Relaxed structures: Si3GeSn2

One point defect at a time was put into Si3GeSn2: Si vacancy (site 6 of 6); Si-on-Sn antisite (site 4 of 4). The perfect cell has 36 atoms. Its lattice was held, and the atoms relaxed.

A neutral Si-on-Sn antisite (site 4 of 4) in Si3GeSn2 (P3m1), 36-atom cell, relaxed in r2SCAN:
{"group": "P31m", "cell": {"a": 7.106, "c": 20.625}, "sites": [["Ge", "3c", 0, 0.3307, 0.4824], ["Ge", "3c", 0, 0.3345, 0.6711], ["Si", "1a", 0, 0, 0.182], ["Si", "1a", 0, 0, 0.5207], ["Si", "1a", 0, 0, 0.636], ["Si", "1a", 0, 0, 0.9898], ["Si", "2b", "1/3", "2/3", 0.5188], ["Si", "2b", "1/3", "2/3", 0.6345], ["Si", "2b", "1/3", "2/3", 0.9936], ["Si", "3c", 0, 0.3116, 0.1417], ["Si", "3c", 0, 0.3284, 0.3644], ["Si", "3c", 0, 0.3289, 0.0261], ["Sn", "1a", 0, 0, 0.3122], ["Sn", "1a", 0, 0, 0.8637], ["Sn", "2b", "1/3", "2/3", 0.1842], ["Sn", "2b", "1/3", "2/3", 0.3211], ["Sn", "2b", "1/3", "2/3", 0.8669], ["Sn", "3c", 0, 0.3362, 0.8]]}

A neutral Si-on-Sn antisite (site 4 of 4) in Si3GeSn2 (P3m1), 36-atom cell, relaxed in PBEsol:
{"group": "P31m", "cell": {"a": 7.083, "c": 20.559}, "sites": [["Ge", "3c", 0, 0.3306, 0.4825], ["Ge", "3c", 0, 0.3347, 0.6704], ["Si", "1a", 0, 0, 0.1821], ["Si", "1a", 0, 0, 0.5206], ["Si", "1a", 0, 0, 0.636], ["Si", "1a", 0, 0, 0.9903], ["Si", "2b", "1/3", "2/3", 0.5183], ["Si", "2b", "1/3", "2/3", 0.6341], ["Si", "2b", "1/3", "2/3", 0.9948], ["Si", "3c", 0, 0.3114, 0.1418], ["Si", "3c", 0, 0.3279, 0.3643], ["Si", "3c", 0, 0.3288, 0.0262], ["Sn", "1a", 0, 0, 0.3117], ["Sn", "1a", 0, 0, 0.8641], ["Sn", "2b", "1/3", "2/3", 0.1841], ["Sn", "2b", "1/3", "2/3", 0.321], ["Sn", "2b", "1/3", "2/3", 0.868], ["Sn", "3c", 0, 0.337, 0.7995]]}
